Relaxed structures: SnSiGe2

One point defect at a time was put into SnSiGe2: Ge-on-Si antisite (next to 1 Ge and 3 Sn); Ge vacancy (next to 3 Ge and 1 Sn); Ge vacancy (next to 1 Si and 3 Sn). The perfect cell has 32 atoms. Its lattice was held, and the atoms relaxed.

SnSiGe2 (P3m1), relaxed in PBEsol (GPAW):
{"group": "P3m1", "cell": {"a": 4.114, "c": 13.567}, "sites": [["Ge", "1a", 0, 0, 0.6628], ["Ge", "1b", "1/3", "2/3", 0.1613], ["Ge", "1c", "2/3", "1/3", 0.1034], ["Ge", "1c", "2/3", "1/3", 0.3941], ["Si", "1a", 0, 0, 0.84], ["Si", "1b", "1/3", "2/3", 0.3407], ["Sn", "1c", "2/3", "1/3", 0.5885], ["Sn", "1c", "2/3", "1/3", 0.9091]]}

SnSiGe2 (P3m1), relaxed in PBEsol+D3(BJ) (VASP):
{"group": "P3m1", "cell": {"a": 4.087, "c": 13.495}, "sites": [["Ge", "1a", 0, 0, 0.6631], ["Ge", "1b", "1/3", "2/3", 0.1039], ["Ge", "1b", "1/3", "2/3", 0.3935], ["Ge", "1c", "2/3", "1/3", 0.1615], ["Si", "1a", 0, 0, 0.8397], ["Si", "1c", "2/3", "1/3", 0.3407], ["Sn", "1b", "1/3", "2/3", 0.5879], ["Sn", "1b", "1/3", "2/3", 0.9097]]}

A neutral Ge-on-Si antisite (next to 1 Ge and 3 Sn) in SnSiGe2 (P3m1), 32-atom cell, relaxed in PBEsol (GPAW):
{"group": "P3m1", "cell": {"a": 8.227, "c": 13.567}, "sites": [["Ge", "1a", 0, 0, 0.1601], ["Ge", "1a", 0, 0, 0.3403], ["Ge", "1b", "1/3", "2/3", 0.6058], ["Ge", "1b", "1/3", "2/3", 0.8965], ["Ge", "1c", "2/3", "1/3", 0.8381], ["Ge", "3d", 0, 0.5, 0.3372], ["Ge", "3d", 0.1667, 0.3334, 0.8386], ["Ge", "3d", 0.3337, 0.1669, 0.6062], ["Ge", "3d", 0.3337, 0.1669, 0.896], ["Si", "1c", "2/3", "1/3", 0.6593], ["Si", "3d", 0.0003, 0.5001, 0.1601], ["Si", "3d", 0.1667, 0.3333, 0.6592], ["Sn", "1b", "1/3", "2/3", 0.0907], ["Sn", "1b", "1/3", "2/3", 0.4114], ["Sn", "3d", 0.3344, 0.1672, 0.4121], ["Sn", "3d", 0.337, 0.1685, 0.0899]]}

A neutral Ge-on-Si antisite (next to 1 Ge and 3 Sn) in SnSiGe2 (P3m1), 32-atom cell, relaxed in PBEsol+D3(BJ) (VASP):
{"group": "P3m1", "cell": {"a": 8.173, "c": 13.495}, "sites": [["Ge", "1a", 0, 0, 0.1603], ["Ge", "1a", 0, 0, 0.3402], ["Ge", "1b", "1/3", "2/3", 0.6065], ["Ge", "1b", "1/3", "2/3", 0.8959], ["Ge", "1c", "2/3", "1/3", 0.8379], ["Ge", "3d", 0.0001, 0.5, 0.3369], ["Ge", "3d", 0.1667, 0.3334, 0.8383], ["Ge", "3d", 0.3337, 0.1669, 0.8955], ["Ge", "3d", 0.3338, 0.1669, 0.6069], ["Si", "1c", "2/3", "1/3", 0.6593], ["Si", "3d", 0.0003, 0.5002, 0.1604], ["Si", "3d", 0.1667, 0.3333, 0.6592], ["Sn", "1b", "1/3", "2/3", 0.09], ["Sn", "1b", "1/3", "2/3", 0.4121], ["Sn", "3d", 0.3345, 0.1673, 0.4127], ["Sn", "3d", 0.337, 0.1685, 0.0893]]}

A neutral Ge vacancy (next to 3 Ge and 1 Sn) in SnSiGe2 (P3m1), 32-atom cell, relaxed in PBEsol (GPAW):
{"group": "P3m1", "cell": {"a": 8.227, "c": 13.567}, "sites": [["Ge", "1a", 0, 0, 0.6104], ["Ge", "1b", "1/3", "2/3", 0.8438], ["Ge", "1c", "2/3", "1/3", 0.3366], ["Ge", "3d", 0.0006, 0.5003, 0.6088], ["Ge", "3d", 0.1634, 0.3267, 0.3307], ["Ge", "3d", 0.3193, 0.1596, 0.8498], ["Ge", "3d", 0.5012, 0.0024, 0.8997], ["Si", "1b", "1/3", "2/3", 0.6632], ["Si", "1c", "2/3", "1/3", 0.1593], ["Si", "3d", 0.1547, 0.3095, 0.1514], ["Si", "3d", 0.3325, 0.1663, 0.6673], ["Sn", "1a", 0, 0, 0.038], ["Sn", "1a", 0, 0, 0.4158], ["Sn", "3d", 0.0034, 0.5017, 0.4107], ["Sn", "3d", 0.0055, 0.5027, 0.0939]]}

A neutral Ge vacancy (next to 3 Ge and 1 Sn) in SnSiGe2 (P3m1), 32-atom cell, relaxed in PBEsol+D3(BJ) (VASP):
{"group": "P3m1", "cell": {"a": 8.173, "c": 13.495}, "sites": [["Ge", "1a", 0, 0, 0.6101], ["Ge", "1b", "1/3", "2/3", 0.8447], ["Ge", "1c", "2/3", "1/3", 0.3362], ["Ge", "3d", 0.0007, 0.5003, 0.6094], ["Ge", "3d", 0.1633, 0.3266, 0.33], ["Ge", "3d", 0.3117, 0.1559, 0.8509], ["Ge", "3d", 0.5018, 0.0037, 0.8986], ["Si", "1b", "1/3", "2/3", 0.6641], ["Si", "1c", "2/3", "1/3", 0.1594], ["Si", "3d", 0.154, 0.3081, 0.1514], ["Si", "3d", 0.3315, 0.1657, 0.6675], ["Sn", "1a", 0, 0, 0.0364], ["Sn", "1a", 0, 0, 0.4159], ["Sn", "3d", 0.0036, 0.5018, 0.4112], ["Sn", "3d", 0.006, 0.503, 0.0931]]}

A neutral Ge vacancy (next to 1 Si and 3 Sn) in SnSiGe2 (P3m1), 32-atom cell, relaxed in PBEsol (GPAW):
{"group": "P3m1", "cell": {"a": 8.227, "c": 13.567}, "sites": [["Ge", "1b", "1/3", "2/3", 0.6032], ["Ge", "1b", "1/3", "2/3", 0.8971], ["Ge", "1c", "2/3", "1/3", 0.8384], ["Ge", "3d", 0.1659, 0.3317, 0.8383], ["Ge", "3d", 0.3308, 0.1654, 0.5985], ["Ge", "3d", 0.3319, 0.1659, 0.8995], ["Ge", "3d", 0.5057, 0.0114, 0.3393], ["Si", "1a", 0, 0, 0.1995], ["Si", "1c", "2/3", "1/3", 0.6525], ["Si", "3d", 0.1656, 0.3312, 0.6571], ["Si", "3d", 0.5013, 0.0027, 0.1619], ["Sn", "1b", "1/3", "2/3", 0.0925], ["Sn", "1b", "1/3", "2/3", 0.407], ["Sn", "3d", 0.2714, 0.1357, 0.3993], ["Sn", "3d", 0.3153, 0.1576, 0.097]]}

A neutral Ge vacancy (next to 1 Si and 3 Sn) in SnSiGe2 (P3m1), 32-atom cell, relaxed in PBEsol+D3(BJ) (VASP):
{"group": "P3m1", "cell": {"a": 8.173, "c": 13.495}, "sites": [["Ge", "1b", "1/3", "2/3", 0.6027], ["Ge", "1b", "1/3", "2/3", 0.8979], ["Ge", "1c", "2/3", "1/3", 0.8373], ["Ge", "3d", 0.1662, 0.3323, 0.8382], ["Ge", "3d", 0.3308, 0.1654, 0.5992], ["Ge", "3d", 0.3325, 0.1663, 0.8984], ["Ge", "3d", 0.5073, 0.0146, 0.3403], ["Si", "1a", 0, 0, 0.1956], ["Si", "1c", "2/3", "1/3", 0.652], ["Si", "3d", 0.1659, 0.3318, 0.6573], ["Si", "3d", 0.502, 0.0041, 0.163], ["Sn", "1b", "1/3", "2/3", 0.0936], ["Sn", "1b", "1/3", "2/3", 0.4061], ["Sn", "3d", 0.2683, 0.1342, 0.401], ["Sn", "3d", 0.3163, 0.1581, 0.0951]]}
